Trigonal CaHfS3 from first principles

CaHfS3 was built from SrHfS3 (P3m1; itself made from La2O3 by substitution) by replacing Sr by Ca.

We optimised the atoms and lattice with plane-wave PBEsol in GPAW, keeping the symmetry. We then ran G0W0@PBE (ABINIT) on the result. For comparison we relaxed it with the machine-learned potential PET-MAD-S 1.6 and r2SCAN (VASP).

Computing times, on virtual CPUs of a shared server
Method | k-points | One run
PBEsol (GPAW) | 7×7×4 | 42 s on 2 CPUs
r2SCAN (VASP) | 7×7×4 | not given
HSE06 (VASP) | 4×4×2 | not given
G0W0@PBE (ABINIT) | 3×3×2 | not given
PET-MAD-S 1.6 | n/a | under 1 s on 1 CPU
One run is the wall time to compute the 5-atom cell from scratch, at fixed geometry with those k-points, plus any analysis of its bands, orbitals and charges, which differs between methods.

A machine-learned potential finds that this structure, once disturbed, distorts and gains at least 107 meV per atom. The G0W0@PBE gap is rough, as its k-mesh is coarse. The formation energy's elemental references include the S8 molecule.

The crystal is trigonal (P3m1). Its primitive cell in POSCAR format:
CaHfS3
1.0
4.3095 0 0
-2.1547 3.7321 0
0 0 6.6401
S Ca Hf
3 1 1
Direct
0 0 0.3801
0.6667 0.3333 0.7132
0.3333 0.6667 0.9591
0.6667 0.3333 0.2011
0 0 0.7465

Ca has 8 S at 2.76 to 3.40 Å; Hf has 7 S at 2.43 to 2.86 Å.

Property | PBEsol | G0W0@PBE | PET-MAD-S 1.6 | r2SCAN
Band gap (eV) | 1.09 | 2.20 | n/a | 1.37
Formation energy (eV/atom) | −1.626 | n/a | −1.819 | −1.809
Volume per atom (Å³) | 21.36 | n/a | 22.00 | 22.00
Harmonic-mean electron mass (m_e) | 0.843 | n/a | n/a | 0.951
Harmonic-mean hole mass (m_e) | 0.57 | n/a | n/a | 0.67
Highest TO phonon at Γ (cm⁻¹) | n/a | n/a | 350 | n/a

In PBEsol the gap is indirect; the valence edge is mainly S p; the conduction edge is mainly Hf d.

At 0 K, PBEsol in the program VASP finds no imaginary vibration at the zone centre, though PET-MAD-S 1.6 finds it unstable against strain.